Relaxed structures: NaCaClBr2

One point defect at a time was put into NaCaClBr2: Na-on-Ca antisite; Br vacancy. The perfect cell has 30 atoms. Its lattice was held, and the atoms relaxed.

NaCaClBr2 (Cmcm), relaxed in r2SCAN+D4:
{"group": "Cmcm", "cell": {"a": 4.118, "b": 13.34, "c": 9.981}, "sites": [["Br", "8f", 0, 0.3581, 0.5658], ["Ca", "4a", 0, 0, 0], ["Cl", "4c", 0, 0.0863, 0.75], ["Na", "4c", 0, 0.2699, 0.25]]}

A neutral Na-on-Ca antisite in NaCaClBr2 (Cmcm), 30-atom cell, spin-polarized, relaxed in r2SCAN:
{"group": "C2/m", "cell": {"a": 13.423, "b": 12.421, "c": 10.02, "beta": 90.0}, "sites": [["Br", "4i", 0.1409, 0.5, 0.0635], ["Br", "4i", 0.1414, 0.5, 0.4344], ["Br", "8j", 0.1411, 0.1675, 0.43], ["Br", "8j", 0.1465, 0.1726, 0.0729], ["Ca", "2c", 0, 0, 0.5], ["Ca", "4g", 0, 0.3313, 0], ["Ca", "4h", 0, 0.3339, 0.5], ["Cl", "4i", 0.0875, 0, 0.7466], ["Cl", "8j", 0.0856, 0.3324, 0.75], ["Na", "2a", 0, 0, 0], ["Na", "4i", 0.2289, 0.5, 0.7603], ["Na", "8j", 0.2273, 0.1635, 0.7561]]}

A neutral Na-on-Ca antisite in NaCaClBr2 (Cmcm), 30-atom cell, spin-polarized, relaxed in PBEsol:
{"group": "C2/m", "cell": {"a": 13.3, "b": 12.316, "c": 9.912, "beta": 90.0}, "sites": [["Br", "4i", 0.1414, 0.5, 0.0632], ["Br", "4i", 0.142, 0.5, 0.4348], ["Br", "8j", 0.1416, 0.1675, 0.4303], ["Br", "8j", 0.1473, 0.1734, 0.0732], ["Ca", "2c", 0, 0, 0.5], ["Ca", "4g", 0, 0.3311, 0], ["Ca", "4h", 0, 0.3338, 0.5], ["Cl", "4i", 0.0875, 0, 0.7459], ["Cl", "8j", 0.085, 0.3328, 0.7498], ["Na", "2a", 0, 0, 0], ["Na", "4i", 0.2295, 0.5, 0.7591], ["Na", "8j", 0.2276, 0.1639, 0.7561]]}

A neutral Na-on-Ca antisite in NaCaClBr2 (Cmcm), 30-atom cell, spin-polarized, relaxed in r2SCAN+D4:
{"group": "C2/m", "cell": {"a": 13.34, "b": 12.354, "c": 9.981, "beta": 90.0}, "sites": [["Br", "4i", 0.1414, 0.5, 0.0642], ["Br", "4i", 0.1422, 0.5, 0.4336], ["Br", "8j", 0.1419, 0.1675, 0.4294], ["Br", "8j", 0.1469, 0.1719, 0.0731], ["Ca", "2c", 0, 0, 0.5], ["Ca", "4g", 0, 0.3309, 0], ["Ca", "4h", 0, 0.3339, 0.5], ["Cl", "4i", 0.0874, 0, 0.7469], ["Cl", "8j", 0.0859, 0.3324, 0.7499], ["Na", "2a", 0, 0, 0], ["Na", "4i", 0.2302, 0.5, 0.7598], ["Na", "8j", 0.2283, 0.1634, 0.7558]]}

A neutral Br vacancy in NaCaClBr2 (Cmcm), 30-atom cell, spin-polarized, relaxed in r2SCAN:
29
Lattice="6.2104 6.7117 0 -6.2104 6.7117 0 0 0 10.0199" pbc="T T T"
Ca 2.07 6.706 0.011
Br -4.14 8.571 0.638
Br -0.007 8.597 0.654
Br 4.147 8.597 0.654
Cl -2.125 5.537 2.478
Cl 2.07 5.583 2.523
Na 2.07 10.267 2.543
Cl 0.055 12.248 2.478
Na -0.008 3.66 2.565
Na -2.062 10.372 2.565
Br -4.14 8.712 4.336
Br 0.008 8.647 4.397
Br 4.132 8.647 4.397
Ca -6.116 6.703 4.989
Ca -2.164 6.703 4.989
Ca 2.07 6.729 5.029
Br -0.046 4.862 5.67
Br 4.186 4.862 5.67
Cl 0.016 1.153 7.499
Na 2.07 3.072 7.517
Cl -2.086 7.865 7.499
Cl 2.07 7.866 7.534
Na -2.025 3.025 7.588
Na -0.045 9.737 7.588
Br -4.14 4.837 9.104
Br 0.011 4.803 9.381
Br 4.13 4.803 9.381
Ca -2.08 6.69 9.988
Ca 0.01 13.401 9.988

A neutral Br vacancy in NaCaClBr2 (Cmcm), 30-atom cell, spin-polarized, relaxed in PBEsol:
29
Lattice="6.158 6.6502 0 -6.158 6.6502 0 0 0 9.9119" pbc="T T T"
Ca 2.053 6.646 0.014
Br -4.105 8.508 0.636
Br -0.006 8.526 0.65
Br 4.112 8.526 0.65
Na 2.053 10.178 2.434
Na -0.009 3.621 2.51
Cl -2.105 5.5 2.469
Cl 2.053 5.533 2.498
Na -2.044 10.272 2.51
Cl 0.052 12.15 2.469
Br -4.105 8.601 4.309
Br 0.01 8.57 4.358
Br 4.096 8.57 4.358
Ca -6.097 6.645 4.947
Ca -2.114 6.645 4.947
Ca 2.053 6.664 4.976
Br -0.033 4.798 5.606
Br 4.139 4.798 5.606
Cl 0.011 1.132 7.427
Na -2.025 3.019 7.44
Cl -2.063 7.783 7.427
Na -0.027 9.669 7.44
Na 2.053 3.043 7.451
Cl 2.053 7.786 7.454
Br -4.105 4.782 9.079
Br 0.01 4.755 9.293
Br 4.096 4.755 9.293
Ca -2.059 6.633 9.894
Ca 0.007 13.283 9.894

A neutral Br vacancy in NaCaClBr2 (Cmcm), 30-atom cell, spin-polarized, relaxed in r2SCAN+D4:
29
Lattice="6.1772 6.6699 0 -6.1772 6.6699 0 0 0 9.9807" pbc="T T T"
Ca 2.059 6.669 0.017
Br -4.118 8.528 0.649
Br -0.009 8.556 0.662
Br 4.127 8.556 0.662
Na -0.008 3.614 2.533
Cl -2.112 5.497 2.471
Cl 2.059 5.54 2.517
Na 2.059 10.191 2.544
Na -2.051 10.284 2.533
Cl 0.053 12.167 2.471
Br -4.118 8.665 4.317
Br 0.008 8.6 4.381
Br 4.11 8.6 4.381
Ca -6.08 6.656 4.973
Ca -2.156 6.656 4.973
Ca 2.059 6.681 5.014
Br -0.048 4.819 5.662
Br 4.166 4.819 5.662
Cl 0.019 1.153 7.472
Na -2.015 3.024 7.536
Na 2.059 3.075 7.483
Cl -2.078 7.822 7.472
Cl 2.059 7.822 7.508
Na -0.044 9.694 7.536
Br -4.118 4.803 9.05
Br 0.014 4.765 9.343
Br 4.104 4.765 9.343
Ca -2.068 6.648 9.95
Ca 0.009 13.317 9.95
